Crystal record: CaPb2Br6 (R-3m)

The starting structure is a calculated one, made by putting other elements into a structure from the Materials Project or the Crystallography Open Database and relaxing it with the learned potential PET-OMat.

How was it computed?
We optimised the atoms and lattice with plane-wave r2SCAN+rVV10 in our DFT code, keeping the symmetry. We then ran the hybrid HSE06 (our DFT code) on the result. For comparison we relaxed it with rVV10 (our DFT code).

Computing times, on virtual CPUs of a shared AMD EPYC server
Method | k-points | One run
r2SCAN+rVV10 (our DFT code) | 6×6×6 | 69 s on 1 CPU
r2SCAN+rVV10 (VASP) | 6×6×6 | not given
rVV10 (our DFT code) | 6×6×6 | 42 s on 1 CPU
MS0 (VASP) | 6×6×6 | not given
r2SCAN (VASP) | 6×6×6 | not given
r2SCAN0 (our DFT code) | 4×4×4 | 61 s on 4 CPUs
HSE06 (our DFT code) | 4×4×4 | 80 s on 2 CPUs
One run is the wall time to compute the 9-atom cell from scratch, at fixed geometry with those k-points, plus any analysis of its bands, orbitals and charges, which differs between methods. Semilocal runs correct the energies, forces and stresses of HSE06 (our DFT code) for a coarse k-mesh, and a single run's time leaves them out.

Spin-orbit coupling is left out of the properties listed below, though the crystal holds Pb. The formation energy's elemental references include the Br2 molecule. The HSE06 k-mesh is coarse, which can put its gap about 0.05 eV off.

Where are the atoms?
The crystal is trigonal (R-3m). Its primitive cell in POSCAR format:
CaPb2Br6
1.0
4.3359 0 0
-2.1679 -3.755 0
0 2.5033 -18.8701
Ca Br Pb
1 6 2
Direct
0 0 0
0.9201 0.8401 0.7602
0.0799 0.1599 0.2398
0.8071 0.6142 0.4213
0.1929 0.3858 0.5787
0.6932 0.3864 0.0795
0.3068 0.6136 0.9205
0.5565 0.113 0.6695
0.4435 0.887 0.3305

What does the calculation predict?
Property | Method and value
Band gap (eV) | r2SCAN+rVV10 gives 3.03, HSE06 gives 3.52, rVV10 gives 2.35
Formation energy (eV/atom) | r2SCAN+rVV10 gives −1.651, rVV10 gives −1.562
Volume per atom (Å³) | r2SCAN+rVV10 gives 34.14, rVV10 gives 34.35
Bulk modulus (GPa) | rVV10 gives 18

In r2SCAN+rVV10 the gap is direct; the valence edge is mainly Br p; the conduction edge is mainly Pb p. r2SCAN0 typically makes a semiconductor's gap 0.7 eV too wide. The hybrid r2SCAN0 in our DFT code disagrees on the band gap, giving 4.46 eV.

What is known of its stability?
At 0 K, rVV10 finds no imaginary vibration at the zone centre.